Relaxed structures: Ru2ZnAl3

Films of Ru2ZnAl3 were cut with (110) or (101) faces. Each has the bulk's composition, and bare surfaces. Indices refer to the conventional cell of the ordered crystal (P4/mmm). On the cubic axes of the simpler crystal in which Zn and Ru aren't told apart, (110) is of the type {110} and (101) is of the type {310}. The in-plane lattice was held at the bulk's, and all atoms relaxed.

The (110) surface of Ru2ZnAl3 (P4/mmm), 8.8 Å film, relaxed in r2SCAN:
24
Lattice="8.4986 0 0 0 4.3898 0 0 0 19.5883" pbc="T T F"
Zn 0 2.195 6.158
Al 1.533 0 6.448
Al 6.966 0 6.448
Al 4.249 0 6.65
Ru 2.794 2.195 6.565
Ru 5.705 2.195 6.565
Al 1.488 2.195 8.622
Al 7.01 2.195 8.622
Zn 0 0 8.722
Ru 2.714 0 8.745
Ru 5.784 0 8.745
Al 4.249 2.195 8.717
Ru 2.714 2.195 10.844
Ru 5.784 2.195 10.844
Al 4.249 0 10.871
Zn 0 2.195 10.866
Al 1.488 0 10.966
Al 7.01 0 10.966
Al 4.249 2.195 12.938
Ru 2.794 0 13.023
Ru 5.705 0 13.023
Al 1.533 2.195 13.14
Al 6.966 2.195 13.14
Zn 0 0 13.43

The (110) surface of Ru2ZnAl3 (P4/mmm), 8.8 Å film, relaxed in PBEsol:
24
Lattice="8.4574 0 0 0 4.3883 0 0 0 19.5883" pbc="T T F"
Zn 0 2.194 6.163
Al 1.532 0 6.43
Al 6.925 0 6.43
Al 4.229 0 6.637
Ru 2.787 2.194 6.583
Ru 5.67 2.194 6.583
Al 1.469 2.194 8.632
Al 6.988 2.194 8.632
Zn 0 0 8.703
Ru 2.696 0 8.742
Ru 5.761 0 8.742
Al 4.229 2.194 8.735
Ru 2.696 2.194 10.846
Ru 5.761 2.194 10.846
Al 4.229 0 10.853
Zn 0 2.194 10.885
Al 1.469 0 10.956
Al 6.988 0 10.956
Ru 2.787 0 13.005
Ru 5.67 0 13.005
Al 4.229 2.194 12.951
Al 1.532 2.194 13.158
Al 6.925 2.194 13.158
Zn 0 0 13.425

The (110) surface of Ru2ZnAl3 (P4/mmm), 8.8 Å film, relaxed in r2SCAN+SOC:
24
Lattice="8.4982 0 0 0 4.3904 0 0 0 19.5883" pbc="T T F"
Zn 0 2.195 6.159
Al 1.532 0 6.448
Al 6.966 0 6.448
Ru 2.795 2.195 6.565
Ru 5.703 2.195 6.565
Al 4.249 0 6.651
Al 1.488 2.195 8.622
Al 7.011 2.195 8.622
Zn 0 0 8.722
Ru 2.713 0 8.745
Ru 5.785 0 8.745
Al 4.249 2.195 8.718
Ru 2.713 2.195 10.844
Ru 5.785 2.195 10.844
Al 4.249 0 10.87
Zn 0 2.195 10.866
Al 1.488 0 10.967
Al 7.011 0 10.967
Al 4.249 2.195 12.937
Ru 2.795 0 13.023
Ru 5.703 0 13.023
Al 1.532 2.195 13.14
Al 6.966 2.195 13.14
Zn 0 0 13.429

The (101) surface of Ru2ZnAl3 (P4/mmm), 11.7 Å film, relaxed in r2SCAN+SOC:
24
Lattice="9.0475 0 0 0 3.1045 0 0 0 23.633" pbc="T T F"
Zn 7.504 0 6.352
Ru 5.043 0 6.587
Al 0.558 1.552 6.753
Al 3.406 1.552 7.649
Al 6.043 1.552 8.236
Ru 1.549 0 8.394
Al 8.81 1.552 9.359
Ru 4.364 0 9.494
Zn 6.895 0 10.256
Al 2.395 1.552 10.41
Ru 0.417 0 11.245
Al 4.963 1.552 11.354
Al 7.757 1.552 12.279
Ru 3.256 0 12.388
Al 1.279 1.552 13.223
Zn 5.825 0 13.377
Ru 8.356 0 14.139
Al 3.911 1.552 14.274
Ru 2.124 0 15.239
Al 6.677 1.552 15.397
Al 0.267 1.552 15.984
Al 3.116 1.552 16.88
Ru 7.678 0 17.046
Zn 5.216 0 17.281
